Relaxed structures: SrAlNbO5

In SrAlNbO5, one Nb atom in 4 was replaced by Ti, Sn or Ta. All runs used one cell of 32 atoms, in which the atoms and the lattice relaxed.

Ti substituting for Nb in SrAlNbO5 (C2/c), 1 in 4, spin-polarized, relaxed in r2SCAN:
{"group": "P-1", "cell": {"a": 6.859, "b": 8.166, "c": 8.168, "alpha": 67.85, "beta": 87.47, "gamma": 87.45}, "sites": [["Al", "2i", 0.1246, 0.0653, 0.6895], ["Al", "2i", 0.3744, 0.4374, 0.8138], ["Nb", "1d", 0.5, 0, 0], ["Nb", "2i", 0.2482, 0.2489, 0.2528], ["O", "2i", 0.0044, 0.8632, 0.734], ["O", "2i", 0.0406, 0.7538, 0.3502], ["O", "2i", 0.1259, 0.4361, 0.3181], ["O", "2i", 0.2099, 0.401, 0.9962], ["O", "2i", 0.2414, 0.0191, 0.8924], ["O", "2i", 0.2465, 0.4842, 0.6167], ["O", "2i", 0.2914, 0.0985, 0.5084], ["O", "2i", 0.3797, 0.0624, 0.19], ["O", "2i", 0.4592, 0.7435, 0.1511], ["O", "2i", 0.4973, 0.6366, 0.765], ["Sr", "2i", 0.1165, 0.7089, 0.0534], ["Sr", "2i", 0.3666, 0.7946, 0.4582], ["Ti", "1g", 0, 0.5, 0.5]]}

Ti substituting for Nb in SrAlNbO5 (C2/c), 1 in 4, spin-polarized, relaxed in PBEsol:
{"group": "P-1", "cell": {"a": 6.853, "b": 8.137, "c": 8.153, "alpha": 67.8, "beta": 87.66, "gamma": 87.56}, "sites": [["Al", "2i", 0.125, 0.0656, 0.6893], ["Al", "2i", 0.3734, 0.4374, 0.8127], ["Nb", "1d", 0.5, 0, 0], ["Nb", "2i", 0.2481, 0.2501, 0.2532], ["O", "2i", 0.0035, 0.8626, 0.7359], ["O", "2i", 0.042, 0.7535, 0.3491], ["O", "2i", 0.1249, 0.4353, 0.3178], ["O", "2i", 0.2095, 0.4022, 0.9961], ["O", "2i", 0.2413, 0.0184, 0.8936], ["O", "2i", 0.2475, 0.4845, 0.6139], ["O", "2i", 0.2922, 0.0971, 0.5083], ["O", "2i", 0.3805, 0.063, 0.1895], ["O", "2i", 0.4577, 0.7435, 0.1519], ["O", "2i", 0.4967, 0.6382, 0.7627], ["Sr", "2i", 0.1165, 0.7079, 0.0539], ["Sr", "2i", 0.3683, 0.7942, 0.4557], ["Ti", "1g", 0, 0.5, 0.5]]}

Sn substituting for Nb in SrAlNbO5 (C2/c), 1 in 4, spin-polarized, relaxed in r2SCAN:
{"group": "P-1", "cell": {"a": 6.878, "b": 8.175, "c": 8.262, "alpha": 67.81, "beta": 87.62, "gamma": 87.33}, "sites": [["Al", "2i", 0.1223, 0.0661, 0.6848], ["Al", "2i", 0.3732, 0.439, 0.8113], ["Nb", "1d", 0.5, 0, 0], ["Nb", "2i", 0.2511, 0.2539, 0.2509], ["O", "2i", 0.0006, 0.1338, 0.2616], ["O", "2i", 0.049, 0.7601, 0.3445], ["O", "2i", 0.1183, 0.4362, 0.3029], ["O", "2i", 0.2126, 0.401, 0.9938], ["O", "2i", 0.25, 0.0195, 0.8816], ["O", "2i", 0.2704, 0.4734, 0.6095], ["O", "2i", 0.2866, 0.1013, 0.5044], ["O", "2i", 0.3721, 0.0588, 0.1868], ["O", "2i", 0.4576, 0.7431, 0.1428], ["O", "2i", 0.4926, 0.6417, 0.7643], ["Sn", "1g", 0, 0.5, 0.5], ["Sr", "2i", 0.1212, 0.7082, 0.044], ["Sr", "2i", 0.3887, 0.7829, 0.4467]]}

Sn substituting for Nb in SrAlNbO5 (C2/c), 1 in 4, spin-polarized, relaxed in PBEsol:
{"group": "P-1", "cell": {"a": 6.864, "b": 8.155, "c": 8.253, "alpha": 67.74, "beta": 87.8, "gamma": 87.4}, "sites": [["Al", "2i", 0.1216, 0.0665, 0.6852], ["Al", "2i", 0.373, 0.4391, 0.8113], ["Nb", "1d", 0.5, 0, 0], ["Nb", "2i", 0.2506, 0.2526, 0.251], ["O", "2i", 0.0007, 0.135, 0.2598], ["O", "2i", 0.0526, 0.7603, 0.3431], ["O", "2i", 0.1162, 0.4362, 0.3016], ["O", "2i", 0.212, 0.4018, 0.994], ["O", "2i", 0.2491, 0.0199, 0.8832], ["O", "2i", 0.2736, 0.4717, 0.6071], ["O", "2i", 0.2865, 0.1015, 0.5045], ["O", "2i", 0.3735, 0.0588, 0.1873], ["O", "2i", 0.456, 0.7432, 0.1428], ["O", "2i", 0.4928, 0.643, 0.7622], ["Sn", "1g", 0, 0.5, 0.5], ["Sr", "2i", 0.1215, 0.7078, 0.0441], ["Sr", "2i", 0.3927, 0.7811, 0.4444]]}

Ta substituting for Nb in SrAlNbO5 (C2/c), 1 in 4, relaxed in r2SCAN:
{"group": "P-1", "cell": {"a": 6.873, "b": 8.177, "c": 8.178, "alpha": 67.87, "beta": 87.42, "gamma": 87.45}, "sites": [["Al", "2i", 0.1254, 0.6891, 0.0611], ["Al", "2i", 0.3751, 0.8115, 0.4385], ["Nb", "1g", 0, 0.5, 0.5], ["Nb", "2i", 0.2499, 0.2502, 0.2497], ["O", "2i", 0.0058, 0.732, 0.8612], ["O", "2i", 0.0404, 0.35, 0.7566], ["O", "2i", 0.125, 0.3112, 0.4388], ["O", "2i", 0.2092, 0.9935, 0.3996], ["O", "2i", 0.245, 0.889, 0.0168], ["O", "2i", 0.2552, 0.6114, 0.4826], ["O", "2i", 0.291, 0.5067, 0.1003], ["O", "2i", 0.3744, 0.1892, 0.0608], ["O", "2i", 0.4597, 0.1492, 0.7442], ["O", "2i", 0.495, 0.7679, 0.6383], ["Sr", "2i", 0.1248, 0.0437, 0.7058], ["Sr", "2i", 0.3738, 0.4574, 0.794], ["Ta", "1d", 0.5, 0, 0]]}

Ta substituting for Nb in SrAlNbO5 (C2/c), 1 in 4, relaxed in PBEsol:
{"group": "P-1", "cell": {"a": 6.865, "b": 8.161, "c": 8.161, "alpha": 67.77, "beta": 87.55, "gamma": 87.57}, "sites": [["Al", "2i", 0.1253, 0.6891, 0.061], ["Al", "2i", 0.3751, 0.8114, 0.4386], ["Nb", "1g", 0, 0.5, 0.5], ["Nb", "2i", 0.2499, 0.2503, 0.2498], ["O", "2i", 0.0059, 0.7329, 0.8596], ["O", "2i", 0.0416, 0.3492, 0.7565], ["O", "2i", 0.1252, 0.3114, 0.4387], ["O", "2i", 0.2081, 0.9937, 0.4005], ["O", "2i", 0.2444, 0.8905, 0.0157], ["O", "2i", 0.2551, 0.6101, 0.4838], ["O", "2i", 0.2922, 0.5067, 0.0994], ["O", "2i", 0.3744, 0.1893, 0.061], ["O", "2i", 0.4584, 0.1503, 0.744], ["O", "2i", 0.4949, 0.7668, 0.6398], ["Sr", "2i", 0.1245, 0.0444, 0.7052], ["Sr", "2i", 0.3737, 0.4569, 0.7947], ["Ta", "1d", 0.5, 0, 0]]}
